Hexagonal YAlN2 from first principles

YAlN2 was modelled from InAlN2 (P-6m2; itself made from AlN by substitution) by replacing In by Y.

LDA: plane-wave DFT (Quantum ESPRESSO), gave the structure
G0W0@PBE: many-body GW (VASP), at the LDA geometry
PBEsol+SOC: plane-wave DFT (GPAW), at the LDA geometry

Computing times, on virtual CPUs of a shared server
Method | k-points | One run
LDA (Quantum ESPRESSO) | 9×9×6 | not given
PBEsol+SOC (GPAW) | 9×9×6 | 60 s on 2 CPUs
LAK (VASP) | 9×9×6 | not given
PBE0@PBE (GPAW) | 5×5×4 | 70 s on 2 CPUs
G0W0@PBE (VASP) | 4×4×3 | not given
One run is the wall time to compute the 4-atom cell from scratch, at fixed geometry with those k-points, plus any analysis of its bands, orbitals and charges, which differs between methods.

A machine-learned potential finds that this structure, once disturbed, distorts and gains at least 106 meV per atom. The G0W0@PBE k-mesh misses a band edge, which was reached by a step of 0.34 eV along the LDA bands.

The crystal is hexagonal (P-6m2). Its primitive cell in extended XYZ format, in Å:
4
Lattice="3.6976 0 0 -1.8488 3.2022 0 0 0 4.5589" pbc="T T T"
N 0 0 0
N 0 2.135 2.279
Al 0 2.135 0
Y 0 0 2.279

Y has 5 N at 2.13 to 2.28 Å; Al has 5 N at 2.13 to 2.28 Å.

Band gap (eV): LDA gives 0.55, G0W0@PBE gives 1.34, PBEsol+SOC gives 0.49
Formation energy (eV/atom): LDA gives −1.394
Volume per atom (Å³): LDA gives 13.50
Harmonic-mean electron mass (m_e): PBEsol+SOC gives 0.157

In LDA the gap is direct; the valence edge is mainly N p; the conduction edge is mainly Al s and N s. The hybrid PBE0@PBE in the program GPAW disagrees on the band gap, giving 2.26 eV.

At 0 K, LDA finds it unstable, with imaginary vibration at the zone centre (down to 362i cm⁻¹).